Relaxed structures: ScIn4GaN6

In ScIn4GaN6, every Sc atom was replaced by Y or Lu. Each began in the structure of ScIn4GaN6, and the atoms and the lattice relaxed within its symmetry.

ScIn4GaN6 (C2/m), relaxed in HSE06:
{"group": "C2/m", "cell": {"a": 16.689, "b": 3.215, "c": 5.583, "beta": 109.25}, "sites": [["Ga", "2b", 0, 0.5, 0], ["In", "4i", 0.1633, 0, 0.3307], ["In", "4i", 0.1648, 0.5, 0.8338], ["N", "4i", 0.0756, 0, 0.9208], ["N", "4i", 0.0789, 0.5, 0.4128], ["N", "4i", 0.25, 0, 0.7523], ["Sc", "2c", 0, 0, 0.5]]}

ScIn4GaN6 (C2/m), relaxed in r2SCAN:
{"group": "C2/m", "cell": {"a": 16.741, "b": 3.225, "c": 5.603, "beta": 109.25}, "sites": [["Ga", "2b", 0, 0.5, 0], ["In", "4i", 0.1633, 0, 0.3309], ["In", "4i", 0.1647, 0.5, 0.8338], ["N", "4i", 0.0754, 0, 0.9212], ["N", "4i", 0.0789, 0.5, 0.4131], ["N", "4i", 0.25, 0.5, 0.2477], ["Sc", "2c", 0, 0, 0.5]]}

YIn4GaN6 (C2/m), unstable to distortion according to a learned potential, relaxed in PBEsol:
{"group": "C2/m", "cell": {"a": 16.943, "b": 3.277, "c": 5.683, "beta": 109.31}, "sites": [["Ga", "2b", 0, 0.5, 0], ["In", "4i", 0.1646, 0, 0.3311], ["In", "4i", 0.1669, 0.5, 0.8368], ["N", "4i", 0.0759, 0, 0.9337], ["N", "4i", 0.0858, 0.5, 0.4195], ["N", "4i", 0.2495, 0.5, 0.2436], ["Y", "2c", 0, 0, 0.5]]}

YIn4GaN6 (C2/m), unstable to distortion according to a learned potential, relaxed in r2SCAN:
{"group": "C2/m", "cell": {"a": 16.996, "b": 3.282, "c": 5.696, "beta": 109.26}, "sites": [["Ga", "2b", 0, 0.5, 0], ["In", "4i", 0.1648, 0, 0.3311], ["In", "4i", 0.1671, 0.5, 0.8371], ["N", "4i", 0.0764, 0, 0.9338], ["N", "4i", 0.0861, 0.5, 0.4186], ["N", "4i", 0.2497, 0.5, 0.2437], ["Y", "2c", 0, 0, 0.5]]}

LuIn4GaN6 (C2/m), relaxed in PBEsol:
{"group": "C2/m", "cell": {"a": 16.86, "b": 3.257, "c": 5.651, "beta": 109.32}, "sites": [["Ga", "2b", 0, 0.5, 0], ["In", "4i", 0.164, 0, 0.3308], ["In", "4i", 0.1662, 0.5, 0.8358], ["Lu", "2c", 0, 0, 0.5], ["N", "4i", 0.0757, 0, 0.9288], ["N", "4i", 0.083, 0.5, 0.4163], ["N", "4i", 0.2498, 0.5, 0.2453]]}

LuIn4GaN6 (C2/m), relaxed in r2SCAN:
{"group": "C2/m", "cell": {"a": 16.904, "b": 3.263, "c": 5.66, "beta": 109.29}, "sites": [["Ga", "2b", 0, 0.5, 0], ["In", "4i", 0.1643, 0, 0.3308], ["In", "4i", 0.1662, 0.5, 0.836], ["Lu", "2c", 0, 0, 0.5], ["N", "4i", 0.0763, 0, 0.9286], ["N", "4i", 0.0831, 0.5, 0.4146], ["N", "4i", 0.2499, 0, 0.7543]]}

YIn4GaN6 (C2/m), held on the lattice of ScIn4GaN6, relaxed in HSE06:
{"group": "C2/m", "cell": {"a": 16.689, "b": 3.215, "c": 5.583, "beta": 109.25}, "sites": [["Ga", "2b", 0, 0.5, 0], ["In", "4i", 0.1655, 0, 0.3316], ["In", "4i", 0.1662, 0.5, 0.837], ["N", "4i", 0.0775, 0, 0.9319], ["N", "4i", 0.0849, 0.5, 0.4107], ["N", "4i", 0.249, 0, 0.7544], ["Y", "2c", 0, 0, 0.5]]}

YIn4GaN6 (C2/m), held on the lattice of ScIn4GaN6, relaxed in PBEsol:
{"group": "C2/m", "cell": {"a": 16.696, "b": 3.219, "c": 5.595, "beta": 109.26}, "sites": [["Ga", "2b", 0, 0.5, 0], ["In", "4i", 0.1653, 0, 0.3318], ["In", "4i", 0.166, 0.5, 0.8369], ["N", "4i", 0.0768, 0, 0.9326], ["N", "4i", 0.0847, 0.5, 0.4124], ["N", "4i", 0.2493, 0, 0.7547], ["Y", "2c", 0, 0, 0.5]]}

YIn4GaN6 (C2/m), held on the lattice of ScIn4GaN6, relaxed in r2SCAN:
{"group": "C2/m", "cell": {"a": 16.743, "b": 3.225, "c": 5.603, "beta": 109.24}, "sites": [["Ga", "2b", 0, 0.5, 0], ["In", "4i", 0.1655, 0, 0.3317], ["In", "4i", 0.1661, 0.5, 0.8371], ["N", "4i", 0.0773, 0, 0.9325], ["N", "4i", 0.085, 0.5, 0.4111], ["N", "4i", 0.2491, 0, 0.7545], ["Y", "2c", 0, 0, 0.5]]}
